Relaxed structures: InAlAsSb

In InAlAsSb, one Sb atom in 9 was replaced by Ge, Sn or Te. All runs used one cell of 36 atoms, in which the atoms and the lattice relaxed.

Ge substituting for Sb in InAlAsSb (P3m1), 1 in 9, relaxed in LDA (VASP):
{"group": "R3m", "cell": {"a": 12.672, "c": 21.293}, "sites": [["Al", "3a", 0, 0, 0.1127], ["Al", "3a", 0, 0, 0.439], ["Al", "3a", 0, 0, 0.7719], ["Al", "18c", 0.0008, 0.3338, 0.1057], ["As", "9b", 0.2211, 0.1105, 0.0754], ["As", "9b", 0.2216, 0.1108, 0.4059], ["As", "9b", 0.2221, 0.4441, 0.4071], ["Ge", "3a", 0, 0, 0.228], ["In", "9b", 0.2055, 0.1028, 0.2827], ["In", "9b", 0.2215, 0.4429, 0.2844], ["In", "9b", 0.222, 0.111, 0.9531], ["Sb", "3a", 0, 0, 0.5634], ["Sb", "3a", 0, 0, 0.8964], ["Sb", "18c", 0.0032, 0.3337, 0.8969]]}

Sn substituting for Sb in InAlAsSb (P3m1), 1 in 9, relaxed in LDA (VASP):
{"group": "R3m", "cell": {"a": 12.71, "c": 21.407}, "sites": [["Al", "3a", 0, 0, 0.1069], ["Al", "3a", 0, 0, 0.4385], ["Al", "3a", 0, 0, 0.7717], ["Al", "18c", 0.0009, 0.3337, 0.4393], ["As", "9b", 0.2219, 0.4438, 0.7421], ["As", "9b", 0.222, 0.4439, 0.0736], ["As", "9b", 0.2221, 0.4442, 0.406], ["In", "9b", 0.2145, 0.1072, 0.9537], ["In", "9b", 0.2213, 0.4427, 0.9511], ["In", "9b", 0.2218, 0.4435, 0.2843], ["Sb", "3a", 0, 0, 0.231], ["Sb", "3a", 0, 0, 0.5627], ["Sb", "18c", 0.0036, 0.3347, 0.5634], ["Sn", "3a", 0, 0, 0.8935]]}

Te substituting for Sb in InAlAsSb (P3m1), 1 in 9, relaxed in LDA (VASP):
{"group": "R3m", "cell": {"a": 12.788, "c": 21.274}, "sites": [["Al", "3a", 0, 0, 0.1017], ["Al", "3a", 0, 0, 0.4387], ["Al", "3a", 0, 0, 0.7728], ["Al", "18c", 0.0004, 0.3334, 0.4384], ["As", "9b", 0.2215, 0.1108, 0.4078], ["As", "9b", 0.2219, 0.1109, 0.7419], ["As", "9b", 0.2219, 0.4439, 0.7415], ["In", "9b", 0.2179, 0.4358, 0.9518], ["In", "9b", 0.2204, 0.1102, 0.6193], ["In", "9b", 0.222, 0.111, 0.9514], ["Sb", "3a", 0, 0, 0.5632], ["Sb", "3a", 0, 0, 0.8972], ["Sb", "18c", 0.0028, 0.3355, 0.2298], ["Te", "3a", 0, 0, 0.2293]]}
